Crystal record: Sn3Pb (I-42d)

This crystal was modelled from Sn (I41/amd) by replacing 25% of the Sn by Pb in an ordered pattern.

We optimised the atoms and lattice with plane-wave r2SCAN in our DFT code, keeping the symmetry. For comparison we relaxed it with PBEsol (our DFT code), PBEsol+SOC (VASP) and the machine-learned potential PET-MAD-S 1.6.

Computing times, on virtual CPUs of a shared AMD EPYC server
Method | k-points | One run
r2SCAN (our DFT code) | 7×7×7 | 2.4 min on 1 CPU
r2SCAN (VASP) | 7×7×7 | not given
PBEsol (our DFT code) | 7×7×7 | 79 s on 1 CPU
PBEsol+SOC (VASP) | 7×7×7 | not given
MGGAC (VASP) | 7×7×7 | not given
MS2 (VASP) | 7×7×7 | not given
HSE06 (our DFT code) | 6×6×6 | 2.6 min on 8 CPUs
PET-MAD-S 1.6 | n/a | under 1 s on 1 CPU
One run is the wall time to compute the 8-atom cell from scratch, at fixed geometry with those k-points, plus any analysis of its bands, orbitals and charges, which differs between methods.

The density of states is a broadened average over interpolated bands, and can be 20% or more from the value at the Fermi level itself. A review of the runs doubts the density of states from HSE06 (our DFT code), as the k-mesh, or the interpolation on it, may be too coarse.

Method | Formation energy (eV/atom) | Volume per atom (Å³) | Density of states within 0.4 eV of E_F (states/eV per atom)
r2SCAN | 0.117 | 28.96 | 0.48
PBEsol | 0.017 | 28.12 | 0.51
PBEsol+SOC | 0.018 | 28.19 | 0.51
PET-MAD-S 1.6 | 0.123 | 29.09 | n/a

It has no band gap in r2SCAN, and the states at the Fermi level are mainly Sn p and Pb p. It has none in HSE06 either.

At 0 K, PBEsol finds a vibration that is very soft or unstable. In r2SCAN it is unstable against its elements.

The crystal is tetragonal (I-42d). Its primitive cell in POSCAR format:
Sn3Pb
1.0
0 0 -6.4818
0 -5.979 3.2409
-5.979 0 3.2409
Pb Sn
2 6
Direct
0.625 0.5 0
0.875 0 0.5
0.125 0.5 0
0.375 0 0.5
0.0174 0.0174 0.0174
0.25 0.5174 0.4826
0.4826 0.9826 0.9826
0.75 0.4826 0.5174